Relaxed structures: Ga3Al5N8

In Ga3Al5N8, every Ga atom was replaced by B, Sc or In. Each began in the structure of Ga3Al5N8, and the atoms and the lattice relaxed within its symmetry.

Ga3Al5N8 (Pm), relaxed in PBEsol:
{"group": "Pm", "cell": {"a": 5.431, "b": 3.139, "c": 10.139, "beta": 90.02}, "sites": [["Al", "1a", 0.1665, 0, 0.2478], ["Al", "1a", 0.8323, 0, 0.9988], ["Al", "1a", 0.8335, 0, 0.5011], ["Al", "1b", 0.3346, 0.5, 0.0009], ["Al", "1b", 0.6678, 0.5, 0.7509], ["Ga", "1a", 0.1658, 0, 0.7528], ["Ga", "1b", 0.3321, 0.5, 0.4994], ["Ga", "1b", 0.6678, 0.5, 0.2499], ["N", "1a", 0.1593, 0, 0.4357], ["N", "1a", 0.1671, 0, 0.9452], ["N", "1a", 0.8271, 0, 0.6894], ["N", "1a", 0.8388, 0, 0.1855], ["N", "1b", 0.3282, 0.5, 0.1887], ["N", "1b", 0.3389, 0.5, 0.6917], ["N", "1b", 0.6667, 0.5, 0.9393], ["N", "1b", 0.6735, 0.5, 0.4426]]}

Ga3Al5N8 (Pm), relaxed in r2SCAN:
{"group": "Pm", "cell": {"a": 5.426, "b": 3.135, "c": 10.129, "beta": 90.01}, "sites": [["Al", "1a", 0.1662, 0, 0.2478], ["Al", "1a", 0.8325, 0, 0.9989], ["Al", "1a", 0.8335, 0, 0.5012], ["Al", "1b", 0.3345, 0.5, 0.001], ["Al", "1b", 0.6677, 0.5, 0.751], ["Ga", "1a", 0.1658, 0, 0.7528], ["Ga", "1b", 0.3322, 0.5, 0.4994], ["Ga", "1b", 0.6678, 0.5, 0.2498], ["N", "1a", 0.1588, 0, 0.4356], ["N", "1a", 0.1672, 0, 0.9454], ["N", "1a", 0.8268, 0, 0.6894], ["N", "1a", 0.8392, 0, 0.1853], ["N", "1b", 0.3277, 0.5, 0.1887], ["N", "1b", 0.3395, 0.5, 0.6917], ["N", "1b", 0.6667, 0.5, 0.9394], ["N", "1b", 0.674, 0.5, 0.4427]]}

B3Al5N8 (Pm), relaxed in r2SCAN:
{"group": "Pm", "cell": {"a": 5.077, "b": 2.913, "c": 9.386, "beta": 90.28}, "sites": [["Al", "1a", 0.178, 0, 0.26], ["Al", "1a", 0.8314, 0, 0.4909], ["Al", "1a", 0.8364, 0, 0.0062], ["Al", "1b", 0.3369, 0.5, 0.99], ["Al", "1b", 0.6741, 0.5, 0.7448], ["B", "1a", 0.1573, 0, 0.7429], ["B", "1b", 0.3322, 0.5, 0.5094], ["B", "1b", 0.6411, 0.5, 0.2628], ["N", "1a", 0.1664, 0, 0.9154], ["N", "1a", 0.194, 0, 0.4541], ["N", "1a", 0.8096, 0, 0.2118], ["N", "1a", 0.8676, 0, 0.6879], ["N", "1b", 0.3158, 0.5, 0.6806], ["N", "1b", 0.3599, 0.5, 0.191], ["N", "1b", 0.6257, 0.5, 0.4338], ["N", "1b", 0.6736, 0.5, 0.9385]]}

Sc3Al5N8 (Pm), relaxed in PBEsol:
{"group": "Pm", "cell": {"a": 5.762, "b": 3.265, "c": 9.947, "beta": 90.16}, "sites": [["Al", "1a", 0.159, 0, 0.2452], ["Al", "1a", 0.8303, 0, 0.5019], ["Al", "1a", 0.8378, 0, 0.9936], ["Al", "1b", 0.3306, 0.5, 0.0042], ["Al", "1b", 0.6619, 0.5, 0.7508], ["N", "1a", 0.1396, 0, 0.4391], ["N", "1a", 0.1702, 0, 0.954], ["N", "1a", 0.8126, 0, 0.6965], ["N", "1a", 0.8565, 0, 0.1809], ["N", "1b", 0.3181, 0.5, 0.1992], ["N", "1b", 0.3521, 0.5, 0.693], ["N", "1b", 0.6634, 0.5, 0.9484], ["N", "1b", 0.6889, 0.5, 0.4453], ["Sc", "1a", 0.1663, 0, 0.7457], ["Sc", "1b", 0.3357, 0.5, 0.4849], ["Sc", "1b", 0.677, 0.5, 0.2374]]}

Sc3Al5N8 (Pm), relaxed in r2SCAN:
{"group": "Pm", "cell": {"a": 5.739, "b": 3.259, "c": 10.075, "beta": 90.15}, "sites": [["Al", "1a", 0.1588, 0, 0.2449], ["Al", "1a", 0.8305, 0, 0.5025], ["Al", "1a", 0.8378, 0, 0.9952], ["Al", "1b", 0.331, 0.5, 0.0052], ["Al", "1b", 0.6626, 0.5, 0.7512], ["N", "1a", 0.1383, 0, 0.4358], ["N", "1a", 0.1705, 0, 0.9545], ["N", "1a", 0.8123, 0, 0.6944], ["N", "1a", 0.8564, 0, 0.1794], ["N", "1b", 0.3171, 0.5, 0.1969], ["N", "1b", 0.3528, 0.5, 0.6931], ["N", "1b", 0.6647, 0.5, 0.9466], ["N", "1b", 0.6891, 0.5, 0.4456], ["Sc", "1a", 0.1665, 0, 0.7484], ["Sc", "1b", 0.3342, 0.5, 0.4869], ["Sc", "1b", 0.6771, 0.5, 0.2394]]}

In3Al5N8 (Pm), relaxed in PBEsol:
{"group": "Pm", "cell": {"a": 5.677, "b": 3.255, "c": 10.572, "beta": 90.03}, "sites": [["Al", "1a", 0.1596, 0, 0.7596], ["Al", "1a", 0.8317, 0, 0.4953], ["Al", "1a", 0.8355, 0, 0.0032], ["Al", "1b", 0.3366, 0.5, 0.994], ["Al", "1b", 0.6692, 0.5, 0.2473], ["In", "1a", 0.1651, 0, 0.2409], ["In", "1b", 0.3265, 0.5, 0.5052], ["In", "1b", 0.6726, 0.5, 0.7505], ["N", "1a", 0.1297, 0, 0.5776], ["N", "1a", 0.1715, 0, 0.04], ["N", "1a", 0.8119, 0, 0.3113], ["N", "1a", 0.8554, 0, 0.8273], ["N", "1b", 0.3135, 0.5, 0.8126], ["N", "1b", 0.3608, 0.5, 0.3055], ["N", "1b", 0.669, 0.5, 0.061], ["N", "1b", 0.6914, 0.5, 0.5486]]}

In3Al5N8 (Pm), held on the lattice of Ga3Al5N8, relaxed in PBEsol:
{"group": "Pm", "cell": {"a": 5.431, "b": 3.139, "c": 10.139, "beta": 90.02}, "sites": [["Al", "1a", 0.1619, 0, 0.2368], ["Al", "1a", 0.8271, 0, 0.5071], ["Al", "1a", 0.8357, 0, 0.9938], ["Al", "1b", 0.3436, 0.5, 0.0064], ["Al", "1b", 0.6717, 0.5, 0.7521], ["In", "1a", 0.1667, 0, 0.7612], ["In", "1b", 0.3171, 0.5, 0.4926], ["In", "1b", 0.6772, 0.5, 0.2531], ["N", "1a", 0.1203, 0, 0.4184], ["N", "1a", 0.1763, 0, 0.9632], ["N", "1a", 0.8123, 0, 0.6903], ["N", "1a", 0.8535, 0, 0.1703], ["N", "1b", 0.3172, 0.5, 0.1885], ["N", "1b", 0.3612, 0.5, 0.6929], ["N", "1b", 0.6711, 0.5, 0.9375], ["N", "1b", 0.6872, 0.5, 0.4556]]}

In3Al5N8 (Pm), held on the lattice of Ga3Al5N8, relaxed in r2SCAN:
{"group": "Pm", "cell": {"a": 5.426, "b": 3.135, "c": 10.129, "beta": 90.01}, "sites": [["Al", "1a", 0.1611, 0, 0.237], ["Al", "1a", 0.8273, 0, 0.5069], ["Al", "1a", 0.8362, 0, 0.9943], ["Al", "1b", 0.3429, 0.5, 0.0066], ["Al", "1b", 0.6715, 0.5, 0.7523], ["In", "1a", 0.1665, 0, 0.7609], ["In", "1b", 0.3179, 0.5, 0.4927], ["In", "1b", 0.6767, 0.5, 0.2527], ["N", "1a", 0.1202, 0, 0.4185], ["N", "1a", 0.1764, 0, 0.9629], ["N", "1a", 0.8117, 0, 0.69], ["N", "1a", 0.854, 0, 0.1702], ["N", "1b", 0.3159, 0.5, 0.1885], ["N", "1b", 0.3622, 0.5, 0.6932], ["N", "1b", 0.6713, 0.5, 0.9378], ["N", "1b", 0.6883, 0.5, 0.4555]]}
